Relaxed structures: Cu2ZnGeS4

A uniaxial stress strained Cu2ZnGeS4 along [001]. Positive strain is tensile. The atoms and the rest of the lattice relaxed, so that the only stress is the imposed one.

Cu2ZnGeS4 (I-42m), +0.8% uniaxial strain along [001], relaxed in HSE06 (our DFT code):
{"group": "I-42m", "cell": {"a": 5.292, "c": 10.819}, "sites": [["Cu", "4d", 0, 0.5, 0.25], ["Ge", "2b", 0, 0, 0.5], ["S", "8i", 0.2399, 0.2399, 0.6244], ["Zn", "2a", 0, 0, 0]]}

Cu2ZnGeS4 (I-42m), +0.8% uniaxial strain along [001], relaxed in PBEsol (our DFT code):
{"group": "I-42m", "cell": {"a": 5.24, "c": 10.612}, "sites": [["Cu", "4d", 0, 0.5, 0.25], ["Ge", "2b", 0, 0, 0.5], ["S", "8i", 0.2441, 0.2441, 0.6286], ["Zn", "2a", 0, 0, 0]]}

Cu2ZnGeS4 (I-42m), +0.8% uniaxial strain along [001], relaxed in r2SCAN (our DFT code):
{"group": "I-42m", "cell": {"a": 5.265, "c": 10.71}, "sites": [["Cu", "4d", 0, 0.5, 0.25], ["Ge", "2b", 0, 0, 0.5], ["S", "8i", 0.2423, 0.2423, 0.6267], ["Zn", "2a", 0, 0, 0]]}

Cu2ZnGeS4 (I-42m), +0.8% uniaxial strain along [001], relaxed in HISS (our DFT code):
{"group": "I-42m", "cell": {"a": 5.262, "c": 10.796}, "sites": [["Cu", "4d", 0, 0.5, 0.25], ["Ge", "2b", 0, 0, 0.5], ["S", "8i", 0.2394, 0.2394, 0.6232], ["Zn", "2a", 0, 0, 0]]}

Cu2ZnGeS4 (I-42m), +1.6% uniaxial strain along [001], relaxed in HSE06 (our DFT code):
{"group": "I-42m", "cell": {"a": 5.277, "c": 10.905}, "sites": [["Cu", "4d", 0, 0.5, 0.25], ["Ge", "2b", 0, 0, 0.5], ["S", "8i", 0.24, 0.24, 0.6241], ["Zn", "2a", 0, 0, 0]]}

Cu2ZnGeS4 (I-42m), +1.6% uniaxial strain along [001], relaxed in PBEsol (our DFT code):
{"group": "I-42m", "cell": {"a": 5.224, "c": 10.696}, "sites": [["Cu", "4d", 0, 0.5, 0.25], ["Ge", "2b", 0, 0, 0.5], ["S", "8i", 0.2442, 0.2442, 0.6284], ["Zn", "2a", 0, 0, 0]]}

Cu2ZnGeS4 (I-42m), +1.6% uniaxial strain along [001], relaxed in r2SCAN (our DFT code):
{"group": "I-42m", "cell": {"a": 5.25, "c": 10.795}, "sites": [["Cu", "4d", 0, 0.5, 0.25], ["Ge", "2b", 0, 0, 0.5], ["S", "8i", 0.2424, 0.2424, 0.6265], ["Zn", "2a", 0, 0, 0]]}

Cu2ZnGeS4 (I-42m), +1.6% uniaxial strain along [001], relaxed in HISS (our DFT code):
{"group": "I-42m", "cell": {"a": 5.247, "c": 10.881}, "sites": [["Cu", "4d", 0, 0.5, 0.25], ["Ge", "2b", 0, 0, 0.5], ["S", "8i", 0.2395, 0.2395, 0.6229], ["Zn", "2a", 0, 0, 0]]}

Cu2ZnGeS4 (I-42m), +2.4% uniaxial strain along [001], relaxed in HSE06 (our DFT code):
{"group": "I-42m", "cell": {"a": 5.263, "c": 10.991}, "sites": [["Cu", "4d", 0, 0.5, 0.25], ["Ge", "2b", 0, 0, 0.5], ["S", "8i", 0.2401, 0.2401, 0.6239], ["Zn", "2a", 0, 0, 0]]}

Cu2ZnGeS4 (I-42m), +2.4% uniaxial strain along [001], relaxed in PBEsol (our DFT code):
{"group": "I-42m", "cell": {"a": 5.209, "c": 10.78}, "sites": [["Cu", "4d", 0, 0.5, 0.25], ["Ge", "2b", 0, 0, 0.5], ["S", "8i", 0.2443, 0.2443, 0.6282], ["Zn", "2a", 0, 0, 0]]}

Cu2ZnGeS4 (I-42m), +2.4% uniaxial strain along [001], relaxed in r2SCAN (our DFT code):
{"group": "I-42m", "cell": {"a": 5.235, "c": 10.88}, "sites": [["Cu", "4d", 0, 0.5, 0.25], ["Ge", "2b", 0, 0, 0.5], ["S", "8i", 0.2425, 0.2425, 0.6263], ["Zn", "2a", 0, 0, 0]]}

Cu2ZnGeS4 (I-42m), +2.4% uniaxial strain along [001], relaxed in HISS (our DFT code):
{"group": "I-42m", "cell": {"a": 5.233, "c": 10.967}, "sites": [["Cu", "4d", 0, 0.5, 0.25], ["Ge", "2b", 0, 0, 0.5], ["S", "8i", 0.2396, 0.2396, 0.6226], ["Zn", "2a", 0, 0, 0]]}

Cu2ZnGeS4 (I-42m), +2.4% uniaxial strain along [001], relaxed in LDA (CP2K):
{"group": "I-42m", "cell": {"a": 5.157, "c": 10.696}, "sites": [["Cu", "4d", 0, 0.5, 0.25], ["Ge", "2b", 0, 0, 0.5], ["S", "8i", 0.2437, 0.2437, 0.6278], ["Zn", "2a", 0, 0, 0]]}

Cu2ZnGeS4 (I-42m), +2.4% uniaxial strain along [001], other dimensions held, relaxed in HSE06 (our DFT code):
{"group": "I-42m", "cell": {"a": 5.307, "c": 10.991}, "sites": [["Cu", "4d", 0, 0.5, 0.25], ["Ge", "2b", 0, 0, 0.5], ["S", "8i", 0.2395, 0.2395, 0.6237], ["Zn", "2a", 0, 0, 0]]}

Cu2ZnGeS4 (I-42m), +2.4% uniaxial strain along [001], other dimensions held, relaxed in PBEsol (our DFT code):
{"group": "I-42m", "cell": {"a": 5.256, "c": 10.78}, "sites": [["Cu", "4d", 0, 0.5, 0.25], ["Ge", "2b", 0, 0, 0.5], ["S", "8i", 0.2439, 0.2439, 0.6283], ["Zn", "2a", 0, 0, 0]]}

Cu2ZnGeS4 (I-42m), +2.4% uniaxial strain along [001], other dimensions held, relaxed in r2SCAN (our DFT code):
{"group": "I-42m", "cell": {"a": 5.281, "c": 10.88}, "sites": [["Cu", "4d", 0, 0.5, 0.25], ["Ge", "2b", 0, 0, 0.5], ["S", "8i", 0.242, 0.242, 0.6263], ["Zn", "2a", 0, 0, 0]]}

Cu2ZnGeS4 (I-42m), +2.4% uniaxial strain along [001], other dimensions held, relaxed in HISS (our DFT code):
{"group": "I-42m", "cell": {"a": 5.277, "c": 10.967}, "sites": [["Cu", "4d", 0, 0.5, 0.25], ["Ge", "2b", 0, 0, 0.5], ["S", "8i", 0.2391, 0.2391, 0.6224], ["Zn", "2a", 0, 0, 0]]}
